Relaxed structures: CuI

In CuI, one I atom in 18 (site 3 of 6) was replaced by Se or Te. All runs used one cell of 36 atoms, in which the atoms and the lattice relaxed.

Se substituting for I (site 3 of 6) in CuI (P3m1), 1 in 18, relaxed in PBE+D3(BJ) (VASP):
{"group": "P31m", "cell": {"a": 7.042, "c": 21.1}, "sites": [["Cu", "1a", 0, 0, 0.6168], ["Cu", "1a", 0, 0, 0.9437], ["Cu", "2b", "1/3", "2/3", 0.6177], ["Cu", "2b", "1/3", "2/3", 0.9496], ["Cu", "3c", 0, 0.3078, 0.8769], ["Cu", "3c", 0, 0.3334, 0.2183], ["Cu", "3c", 0, 0.3336, 0.5538], ["Cu", "3c", 0, 0.6667, 0.2818], ["I", "1a", 0, 0, 0.494], ["I", "2b", "1/3", "2/3", 0.4944], ["I", "2b", "1/3", "2/3", 0.8275], ["I", "3c", 0, 0.3317, 0.6766], ["I", "3c", 0, 0.3321, 0.0051], ["I", "3c", 0, 0.3334, 0.3412], ["I", "3c", 0, 0.6667, 0.1588], ["Se", "1a", 0, 0, 0.8295]]}

Te substituting for I (site 3 of 6) in CuI (P3m1), 1 in 18, relaxed in PBE+D3(BJ) (VASP) (doubtful):
{"group": "P31m", "cell": {"a": 7.057, "c": 21.231}, "sites": [["Cu", "1a", 0, 0, 0.6156], ["Cu", "1a", 0, 0, 0.9443], ["Cu", "2b", "1/3", "2/3", 0.6153], ["Cu", "2b", "1/3", "2/3", 0.9508], ["Cu", "3c", 0, 0.317, 0.8815], ["Cu", "3c", 0, 0.3333, 0.2186], ["Cu", "3c", 0, 0.3339, 0.5522], ["Cu", "3c", 0, 0.6666, 0.282], ["I", "1a", 0, 0, 0.4935], ["I", "2b", "1/3", "2/3", 0.493], ["I", "2b", "1/3", "2/3", 0.8291], ["I", "3c", 0, 0.3321, 0.0068], ["I", "3c", 0, 0.3333, 0.3407], ["I", "3c", 0, 0.3334, 0.6742], ["I", "3c", 0, 0.6666, 0.1598], ["Te", "1a", 0, 0, 0.8234]]}
